Magnetic moments of Fe2VAs3 (Pm)

The starting structure is that of CrMn2As3 (Pm), with Cr replaced by V, and Mn replaced by Fe.

VASP relaxed the atoms and the lattice in PBE, with PBE PAW potentials (V_pv, Fe_pv, As), a 520 eV cutoff, Gaussian smearing of 0.1 eV and 5×8×2 k-points along the computed cell's own vectors. The spins are collinear and spin–orbit coupling is left out, so no moment has an orbital part. An atom's moment is the part within a sphere round it, so the atoms' moments needn't add up to the cell's. In a test, such moments on V to Ni lay typically 0.2 to 0.4 μB from measured ordered moments. In a test, a search of spin orders like the one below ended with antiparallel spins for three in four known antiferromagnets, and with parallel ones for seven in eight ferromagnets.

Computing times, on virtual CPUs of a shared Intel Xeon server
Method | k-points | Work | Runs | Total CPU time
PBE (VASP) | 5×8×2 | 1 cell of 24 atoms, relaxed | 6 | 22 h
A total includes any relaxation, mostly from another method's geometry, and further runs for band edges, spin states, other properties or references, whose cells and meshes can differ.

The PBE formation energy is against the pure elements, each relaxed by the same method, and has no fitted corrections. In a test on known compounds, such values lay typically 0.05 eV per atom from measured enthalpies, and over 0.18 in one case of ten. It doesn't show whether the crystal is stable against other compounds.

The crystal is monoclinic, Pm (No. 6), with a = 5.589 Å, b = 3.335 Å, c = 18.393 Å, β = 90.1°. These and the sites are of the conventional cell, and the computed one has 24 atoms.

Element | Site | Position | Spin moment in PBE (μB)
V | 1b | 0.5033, 1/2, 0.2330 | 0.46
V | 1b | 0.5066, 1/2, 0.5662 | −0.80
V | 1b | 0.5051, 1/2, 0.8974 | 0.74
V | 1b | 0.0036, 1/2, 0.2675 | −0.43
Fe | 1b | 0.0017, 1/2, 0.6009 | −1.68
Fe | 1b | 0.9971, 1/2, 0.9330 | 1.70
Fe | 1a | 0.4937, 0, 0.1017 | 1.14
Fe | 1a | 0.4970, 0, 0.4390 | −1.49
Fe | 1a | 0.4962, 0, 0.7701 | 1.42
Fe | 1a | 0.9906, 0, 0.0616 | 1.49
Fe | 1a | 0.9956, 0, 0.3995 | −1.14
Fe | 1a | 0.9938, 0, 0.7330 | 0.65
As | 1b | 0.6939, 1/2, 0.0255 | −0.05
As | 1b | 0.6989, 1/2, 0.3634 | 0.03
As | 1b | 0.6998, 1/2, 0.6938 | 0.00
As | 1b | 0.1981, 1/2, 0.1370 | −0.03
As | 1b | 0.1979, 1/2, 0.4738 | 0.05
As | 1b | 0.1970, 1/2, 0.8041 | −0.04
As | 1a | 0.3075, 0, 0.3136 | 0.02
As | 1a | 0.2961, 0, 0.6450 | 0.02
As | 1a | 0.2946, 0, 0.9750 | −0.07
As | 1a | 0.8061, 0, 0.1872 | −0.02
As | 1a | 0.8134, 0, 0.5241 | 0.05
As | 1a | 0.8124, 0, 0.8546 | −0.05

Net spin moment of the 24-atom cell: PBE gives 1.89 μB
Formation energy: PBE gives −0.277 eV/atom
Volume: PBE gives 14.29 Å³ per atom

In PBE the state given has antiparallel spins that don't cancel, and no gap or one of under 0.1 eV. Its spins started with sizes of 2.5 μB on some of the V and 3 μB on Fe. The crystal was first relaxed from a start with parallel spins, and two other patterns of signs were then tried at that geometry. The lower lay 5 meV per atom of Fe or V below the first state, so it was relaxed in its turn and is the one given. The first had parallel spins, with a net moment of 11.76 μB for this cell. So small a difference leaves the true order open. The relaxation kept the symmetry of the atoms and their starting spins. Any distortions of under 0.02 Å were then averaged out.